Crystal record: LaIr5Al2 (I4/mmm)

This crystal was derived from YPt5Al2 (I4/mmm) by replacing Y by La, then replacing Pt by Ir.

The geometry is from r2SCAN (our DFT code, 500 eV cutoff) under symmetry constraints. Single-point runs followed with PBEsol+SOC (VASP). Values from the hybrid HSE06 (our DFT code) and PBEsol (our DFT code) follow a separate relaxation.

Computing times, on virtual CPUs of a shared AMD EPYC server
Method | k-points | One run
r2SCAN (our DFT code) | 9×9×9 | 56 s on 1 CPU
r2SCAN (VASP) | 9×9×9 | not given
PBEsol (our DFT code) | 9×9×9 | 39 s on 1 CPU
PBEsol+SOC (VASP) | 9×9×9 | not given
SCAN (VASP) | 9×9×9 | not given
HSE06 (our DFT code) | 7×7×7 | 41 s on 6 CPUs
RPA@r2SCAN (VASP) | n/a | not given
One run is the wall time to compute the 8-atom cell from scratch, at fixed geometry with those k-points, plus any analysis of its bands, orbitals and charges, which differs between methods. The RPA's time for a cell covers about twenty starts of its program, on the primitive cell and several k-meshes, which count as one run.

HSE06 tends to make a metal's bands too wide and its moments too large, so a GGA is often nearer to measurement. The density of states is a broadened average over interpolated bands, and can be 20% or more from the value at the Fermi level itself.

data_LaIr5Al2
_symmetry_space_group_name_H-M 'I4/mmm'
_symmetry_Int_Tables_number 139
_cell_length_a 4.172
_cell_length_b 4.172
_cell_length_c 14.358
_cell_angle_alpha 90
_cell_angle_beta 90
_cell_angle_gamma 90
loop_
_atom_site_label
_atom_site_fract_x
_atom_site_fract_y
_atom_site_fract_z
Al1 0 0 0.2489
La1 0 0 0
Ir1 0 0 0.5
Ir2 0 0.5 0.1459

Property | Method and value
Formation energy (eV/atom) | r2SCAN gives −0.572, HSE06 gives −0.659, PBEsol gives −0.495
Volume per atom (Å³) | r2SCAN gives 15.62, HSE06 gives 15.45, PBEsol gives 15.33
Bulk modulus (GPa) | HSE06 gives 212, PBEsol gives 217
Density of states at E_F (states/eV per atom) | r2SCAN gives 0.50, HSE06 gives 0.37, PBEsol gives 0.52, PBEsol+SOC gives 0.58
Shear modulus (GPa) | HSE06 gives 115, PBEsol gives 111
Debye temperature from elasticity (K) | HSE06 gives 363, PBEsol gives 356
Highest phonon at Γ (cm⁻¹) | r2SCAN gives 366, HSE06 gives 374, PBEsol gives 370

It has no band gap in r2SCAN, and the states at the Fermi level are mainly Ir d. It has none in HSE06 either.

At 0 K, r2SCAN finds no imaginary vibration at the zone centre. The RPA's numerical error is about 5 meV per atom in a crystal with a clear gap and 15 in one without, or at times three times that, so it doesn't resolve smaller differences. In RPA@r2SCAN (VASP), at the r2SCAN geometry, this crystal's formation energy from the elements is −0.533 eV/atom.